Relaxed structures: SnGeSTe

One point defect at a time was put into SnGeSTe: Ge vacancy; S-on-Te antisite. The perfect cell has 32 atoms. Its lattice was held, and the atoms relaxed.

SnGeSTe (Pm), relaxed in PBEsol (GPAW):
{"group": "Pm", "cell": {"a": 4.531, "b": 4.067, "c": 5.836, "beta": 92.6}, "sites": [["Ge", "1a", 0.0683, 0, 0.0087], ["S", "1b", 0.4058, 0.5, 0.0215], ["Sn", "1b", 0.47, 0.5, 0.486], ["Te", "1a", 0.9719, 0, 0.5258]]}

A neutral Ge vacancy in SnGeSTe (Pm), 32-atom cell, relaxed in PBEsol (GPAW):
31
Lattice="-0.3516 8.1337 5.8256 -0.3516 -8.1337 5.8256 8.7101 0 5.9608" pbc="T T T"
Sn 1.922 -1.985 2.93
Sn 1.922 1.985 2.93
Te 4.162 0 3.177
Ge 0.239 -4.255 5.829
Ge 0.239 4.255 5.829
S 1.96 -2.582 5.926
S 1.96 2.582 5.926
S 1.575 -6.288 5.995
Ge 4.257 -3.84 6.044
Ge 4.257 3.84 6.044
S 1.575 6.288 5.995
Ge 4.282 0 6.072
S 5.809 -1.896 6.194
S 5.809 1.896 6.194
Sn 1.654 -2.096 8.541
Sn 1.654 2.096 8.541
Te 8.361 -4.086 8.818
Te 8.361 4.086 8.818
Sn 6.109 -1.989 8.899
Sn 6.109 1.989 8.899
Te 3.855 -4.148 8.98
Te 3.809 0 8.991
Te 3.855 4.148 8.98
Te 8.338 0 9.088
Ge -0.474 0 11.695
S 5.494 -1.908 11.89
Ge 4.007 0 11.869
S 5.494 1.908 11.89
Sn 5.828 -1.949 14.429
Sn 5.828 1.949 14.429
Te 8.145 0 14.654

A neutral S-on-Te antisite in SnGeSTe (Pm), 32-atom cell, relaxed in PBEsol (GPAW):
32
Lattice="-0.3516 8.1337 5.8256 -0.3516 -8.1337 5.8256 8.7101 0 5.9608" pbc="T T T"
Sn 2.008 -1.909 2.852
Sn 2.008 1.909 2.852
S 4.563 0 3.285
Ge 0.102 -4.051 5.805
Ge 0.02 0 5.846
Ge 4.44 0 5.774
Ge 0.102 4.051 5.805
S 1.602 -6.107 5.927
S 1.577 -2.008 5.934
S 1.577 2.008 5.934
S 1.602 6.107 5.927
S 5.903 -2.084 6.092
S 5.903 2.084 6.092
Sn 1.608 -2.047 8.679
Sn 1.608 2.047 8.679
Sn 6.047 -6.162 8.823
Sn 6.08 -2.053 8.765
Sn 6.08 2.053 8.765
Sn 6.047 6.162 8.823
Te 8.526 -3.989 8.946
Te 8.526 3.989 8.946
Te 3.786 -4.118 9.002
Te 3.879 0 9.011
Te 8.264 0 8.97
Te 3.786 4.118 9.002
Ge -0.284 0 11.659
Ge 4.002 -4.037 11.842
Ge 3.948 0 11.829
Ge 4.002 4.037 11.842
S 5.497 -2.009 11.949
S 5.497 2.009 11.949
Te 8.054 0 14.797
